Relaxed structures: Sn7Ge9

One point defect at a time was put into Sn7Ge9: Sn-on-Ge antisite (site 8 of 9); Ge-on-Sn antisite (site 4 of 7); Sn vacancy (site 6 of 7). The perfect cell has 32 atoms. Its lattice was held, and the atoms relaxed.

Sn7Ge9 (P1), relaxed in r2SCAN:
32
Lattice="-1.8809 4.2895 7.1801 1.8809 4.2895 -7.1801 -14.5862 -2.1447 -0.0265" pbc="T T T"
Sn -3.251 4.289 -5.994
Ge -0.707 4.289 -5.232
Sn -4.722 2.144 -5.08
Ge -8.247 4.29 -4.746
Sn -12.395 0 -3.173
Sn -12.395 4.289 -3.173
Ge -4.507 2.145 -2.492
Ge -8.265 0 -2.167
Ge -8.265 4.29 -2.167
Sn -1.937 2.145 -1.857
Sn -1.937 6.434 -1.857
Ge -11.764 2.145 -1.764
Sn -5.677 4.29 -1.542
Ge -9.316 2.145 -1.175
Ge -9.316 6.434 -1.175
Sn -1.164 0 -0.273
Sn -1.164 4.29 -0.273
Ge -13.169 2.145 0.244
Ge -13.169 6.434 0.244
Sn -5.132 4.289 1.186
Ge -9.149 2.145 1.402
Ge -9.149 6.434 1.402
Sn -12.677 0 1.691
Sn -12.677 4.289 1.691
Ge -2.588 4.289 1.948
Sn -6.603 2.144 2.1
Ge -10.128 4.29 2.434
Ge -2.219 2.144 3.225
Ge -2.219 6.434 3.225
Ge -6.388 2.145 4.688
Ge -13.645 2.145 5.417
Sn -7.558 4.29 5.638

Sn7Ge9 (P1), relaxed in PBEsol:
32
Lattice="-1.8767 4.2736 7.1604 1.8767 4.2736 -7.1604 -14.553 -2.1368 -0.0264" pbc="T T T"
Sn -3.233 4.273 -5.972
Ge -0.691 4.273 -5.217
Sn -4.714 2.136 -5.073
Ge -8.224 4.274 -4.728
Sn -12.371 0 -3.166
Sn -12.371 4.274 -3.166
Ge -4.506 2.137 -2.487
Ge -8.251 0 -2.159
Ge -8.251 4.274 -2.159
Sn -1.941 2.137 -1.852
Sn -1.941 6.411 -1.852
Ge -11.733 2.137 -1.764
Sn -5.67 4.274 -1.529
Ge -9.291 2.137 -1.171
Ge -9.291 6.411 -1.171
Sn -1.154 0.001 -0.278
Sn -1.154 4.274 -0.278
Ge -13.132 2.136 0.242
Ge -13.132 6.41 0.242
Sn -5.11 4.273 1.188
Ge -9.135 2.137 1.395
Ge -9.135 6.41 1.395
Sn -12.651 0 1.689
Sn -12.651 4.273 1.689
Ge -2.568 4.273 1.943
Sn -6.591 2.136 2.088
Ge -10.101 4.274 2.432
Ge -2.219 2.136 3.217
Ge -2.219 6.41 3.217
Ge -6.383 2.137 4.674
Ge -13.609 2.137 5.396
Sn -7.547 4.274 5.631

A neutral Sn-on-Ge antisite (site 8 of 9) in Sn7Ge9 (P1), 32-atom cell, relaxed in r2SCAN:
32
Lattice="-1.8809 4.2895 7.1801 1.8809 4.2895 -7.1801 -14.5862 -2.1447 -0.0265" pbc="T T T"
Sn -3.254 4.285 -5.993
Ge -0.707 4.286 -5.23
Sn -8.244 4.291 -4.739
Sn -12.375 0.003 -3.166
Sn -12.422 4.285 -3.162
Ge -4.511 2.143 -2.495
Ge -8.272 0.002 -2.166
Ge -8.256 4.288 -2.055
Sn -1.938 2.142 -1.857
Sn -1.987 6.437 -1.876
Ge -11.753 2.151 -1.759
Sn -5.661 4.284 -1.509
Ge -9.312 2.157 -1.164
Ge -9.313 6.422 -1.163
Sn -1.179 4.308 -0.297
Ge -13.194 2.165 0.22
Ge -13.2 6.414 0.224
Sn -5.061 4.293 1.202
Ge -9.098 2.23 1.362
Ge -9.1 6.35 1.366
Sn -12.804 0.001 1.65
Sn -12.673 4.289 1.687
Ge -2.535 4.291 1.961
Sn -6.572 2.169 2.087
Sn -6.575 6.409 2.097
Ge -10.119 4.289 2.424
Ge -2.236 2.139 3.237
Ge -2.201 6.439 3.236
Ge -6.429 2.147 4.675
Ge -13.642 2.138 5.419
Sn -7.567 4.295 5.643
Sn -3.071 4.272 6.895

A neutral Sn-on-Ge antisite (site 8 of 9) in Sn7Ge9 (P1), 32-atom cell, relaxed in PBEsol:
32
Lattice="-1.8767 4.2736 7.1604 1.8767 4.2736 -7.1604 -14.553 -2.1368 -0.0264" pbc="T T T"
Sn -3.235 4.267 -5.966
Ge -0.689 4.269 -5.218
Sn -8.224 4.276 -4.721
Sn -12.354 0.004 -3.157
Sn -12.4 4.269 -3.151
Ge -4.51 2.134 -2.49
Ge -8.258 0.002 -2.158
Ge -8.241 4.272 -2.046
Sn -1.998 6.414 -1.874
Ge -11.72 2.142 -1.76
Sn -1.944 2.134 -1.85
Sn -5.653 4.268 -1.497
Ge -9.286 2.145 -1.163
Ge -9.288 6.402 -1.162
Sn -1.169 4.295 -0.305
Ge -13.156 2.158 0.217
Ge -13.162 6.39 0.223
Sn -5.031 4.277 1.203
Ge -9.083 2.221 1.354
Ge -9.086 6.327 1.359
Sn -12.78 0.002 1.65
Sn -12.647 4.273 1.688
Ge -2.508 4.276 1.958
Sn -6.558 2.162 2.072
Sn -6.562 6.381 2.085
Ge -10.093 4.273 2.424
Ge -2.238 2.129 3.227
Ge -2.204 6.417 3.23
Ge -6.431 2.14 4.658
Ge -13.606 2.131 5.399
Sn -7.558 4.28 5.64
Sn -3.054 4.253 6.867

A neutral Ge-on-Sn antisite (site 4 of 7) in Sn7Ge9 (P1), 32-atom cell, relaxed in r2SCAN:
32
Lattice="-1.8809 4.2895 7.1801 1.8809 4.2895 -7.1801 -14.5862 -2.1447 -0.0265" pbc="T T T"
Sn -3.248 4.283 -5.992
Ge -0.699 4.287 -5.237
Sn -4.716 2.138 -5.055
Ge -8.264 4.303 -4.761
Sn -12.392 0.005 -3.176
Sn -12.391 4.285 -3.176
Ge -4.461 2.163 -2.462
Ge -8.266 0.003 -2.173
Ge -8.294 4.286 -2.178
Sn -1.875 2.221 -1.8
Sn -1.881 6.357 -1.8
Ge -11.812 2.144 -1.74
Sn -5.704 4.285 -1.549
Ge -9.341 2.142 -1.159
Ge -9.315 6.437 -1.173
Sn -1.156 -0.001 -0.278
Ge -1.186 4.29 -0.283
Ge -13.323 2.145 0.214
Ge -13.165 6.434 0.246
Sn -5.111 4.295 1.17
Ge -9.125 2.148 1.414
Ge -9.155 6.431 1.408
Sn -12.705 0.02 1.669
Sn -12.705 4.27 1.67
Ge -2.528 4.29 1.856
Sn -6.574 2.151 2.127
Ge -10.148 4.277 2.423
Ge -2.211 2.141 3.21
Ge -2.209 6.437 3.21
Ge -6.35 2.127 4.722
Ge -13.646 2.146 5.414
Sn -7.539 4.294 5.633

A neutral Ge-on-Sn antisite (site 4 of 7) in Sn7Ge9 (P1), 32-atom cell, relaxed in PBEsol:
32
Lattice="-1.8767 4.2736 7.1604 1.8767 4.2736 -7.1604 -14.553 -2.1368 -0.0264" pbc="T T T"
Sn -3.231 4.267 -5.974
Ge -0.685 4.271 -5.222
Sn -4.71 2.13 -5.047
Ge -8.241 4.288 -4.744
Sn -12.366 0.008 -3.169
Sn -12.365 4.268 -3.17
Ge -4.458 2.153 -2.456
Ge -8.252 0.004 -2.166
Ge -8.283 4.27 -2.171
Sn -1.877 2.211 -1.795
Sn -1.884 6.333 -1.792
Ge -11.782 2.138 -1.735
Sn -5.7 4.267 -1.54
Ge -9.318 2.135 -1.154
Ge -9.289 6.412 -1.169
Sn -1.145 -0.002 -0.279
Ge -1.184 4.273 -0.285
Ge -13.295 2.139 0.21
Ge -13.124 6.411 0.244
Sn -5.091 4.28 1.169
Ge -9.105 2.141 1.407
Ge -9.142 6.407 1.401
Sn -12.676 0.024 1.665
Sn -12.677 4.252 1.667
Ge -2.512 4.274 1.854
Sn -6.558 2.143 2.117
Ge -10.121 4.26 2.42
Ge -2.212 2.135 3.204
Ge -2.208 6.411 3.203
Ge -6.343 2.119 4.71
Ge -13.609 2.138 5.392
Sn -7.529 4.278 5.623

A neutral Sn vacancy (site 6 of 7) in Sn7Ge9 (P1), 32-atom cell, relaxed in r2SCAN:
31
Lattice="-1.8809 4.2895 7.1801 1.8809 4.2895 -7.1801 -14.5862 -2.1447 -0.0265" pbc="T T T"
Sn -3.246 4.244 -6.023
Ge -0.686 4.311 -5.222
Sn -4.733 2.116 -4.884
Ge -8.233 4.284 -4.748
Ge -0.508 2.163 -3.782
Sn -12.465 0.009 -3.217
Sn -12.423 4.299 -3.184
Ge -4.005 2.09 -2.341
Ge -8.225 4.266 -2.178
Ge -11.775 2.135 -1.763
Sn -1.886 6.45 -1.684
Sn -5.58 4.157 -1.613
Ge -9.31 2.137 -1.189
Ge -9.271 6.434 -1.18
Sn -1.303 0.513 -0.427
Sn -1.265 3.824 -0.419
Ge -13.26 2.121 0.193
Ge -13.274 6.497 0.173
Sn -5.093 4.305 1.157
Ge -9.151 2.15 1.392
Ge -9.138 6.425 1.407
Sn -12.784 4.313 1.614
Sn -12.678 0.011 1.692
Ge -2.541 4.294 1.963
Sn -6.606 2.142 2.148
Ge -10.189 4.293 2.392
Ge -2.296 2.158 3.281
Ge -6.348 2.123 4.749
Ge -10.136 4.299 4.973
Ge -13.638 2.173 5.419
Sn -7.503 4.36 5.56

A neutral Sn vacancy (site 6 of 7) in Sn7Ge9 (P1), 32-atom cell, relaxed in PBEsol:
31
Lattice="-1.8767 4.2736 7.1604 1.8767 4.2736 -7.1604 -14.553 -2.1368 -0.0264" pbc="T T T"
Sn -3.209 4.229 -6.015
Ge -0.649 4.263 -5.194
Sn -4.708 2.111 -4.831
Ge -8.218 4.271 -4.741
Ge -0.641 2.143 -3.648
Sn -12.506 0 -3.2
Sn -12.416 4.286 -3.172
Ge -3.804 2.105 -2.297
Ge -8.215 0.023 -2.203
Ge -8.193 4.245 -2.177
Ge -11.754 2.121 -1.768
Sn -1.875 6.418 -1.659
Sn -5.562 0.121 -1.648
Sn -5.535 4.117 -1.641
Ge -9.288 2.13 -1.189
Ge -9.214 6.414 -1.17
Sn -1.337 0.526 -0.471
Sn -1.317 3.772 -0.465
Ge -13.274 2.105 0.175
Ge -13.276 6.463 0.16
Sn -5.056 4.301 1.137
Ge -9.135 2.146 1.385
Ge -9.115 6.398 1.415
Sn -12.798 4.289 1.614
Sn -12.666 0.005 1.679
Ge -2.509 4.295 1.971
Sn -6.584 2.143 2.124
Ge -10.188 4.275 2.385
Ge -2.315 2.143 3.259
Ge -6.324 2.126 4.732
Ge -13.588 2.169 5.406
